Trigonal Pb3Be2S5 from first principles

This crystal was modelled from Pb3Zn2S5 (Cm; itself made from PbS by substitution) by replacing Zn by Be.

Method
r2SCAN+rVV10: meta-GGA DFT (VASP), gave the structure
HSE06: hybrid DFT (VASP), at the r2SCAN+rVV10 geometry
rev-vdW-DF2: plane-wave DFT (VASP), relaxed for itself

Computing times, on virtual CPUs of a shared AMD EPYC server
Method | k-points | One run
r2SCAN+rVV10 (VASP) | 7×7×7 | 3.8 min on 16 CPUs
rev-vdW-DF2 (VASP) | 7×7×7 | 2.1 min on 6 CPUs
HSE06 (VASP) | 4×4×4 | 11 min on 16 CPUs
One run is the wall time to compute the 10-atom cell from scratch, at fixed geometry with those k-points, plus any analysis of its bands, orbitals and charges, which differs between methods.

Spin-orbit coupling is left out of the properties listed below, though the crystal holds Pb. The formation energy's elemental references include the S8 molecule.

Structure
{"space_group": "R3m (No. 160, hexagonal axes)", "abc_angstrom": [3.794, 3.794, 52.96], "angles": [90, 90, 120], "sites": [["S", "3a", 0, 0, 0.4888], ["S", "3a", 0, 0, 0.1044], ["S", "3a", 0, 0, 0.3629], ["S", "3a", 0, 0, 0.6178], ["S", "3a", 0, 0, 0.2334], ["Be", "3a", 0, 0, 0.144], ["Be", "3a", 0, 0, 0.273], ["Pb", "3a", 0, 0, 0.87], ["Pb", "3a", 0, 0, 0.741], ["Pb", "3a", 0, 0, 0.9988]]}

Properties
Property | Method and value
Band gap (eV) | r2SCAN+rVV10 gives 0.42, HSE06 gives 0.69, rev-vdW-DF2 gives 0.26
Formation energy (eV/atom) | r2SCAN+rVV10 gives −0.731, rev-vdW-DF2 gives −0.674
Volume per atom (Å³) | r2SCAN+rVV10 gives 22.01, rev-vdW-DF2 gives 22.11
Harmonic-mean electron mass (m_e) | r2SCAN+rVV10 gives 0.378

In r2SCAN+rVV10 the gap is indirect; the valence edge is mainly S p and Pb s; the conduction edge is mainly Pb p and S p.